Relaxed structures: Li2Te

In Li2Te, every Te atom was replaced by O or Se. Each began in the structure of Li2Te, and the atoms and the lattice relaxed within its symmetry.

Li2Te (Fm-3m), relaxed in MS2 (GPAW):
{"group": "Fm-3m", "cell": {"a": 6.478}, "sites": [["Li", "8c", 0.25, 0.25, 0.25], ["Te", "4a", 0, 0, 0]]}
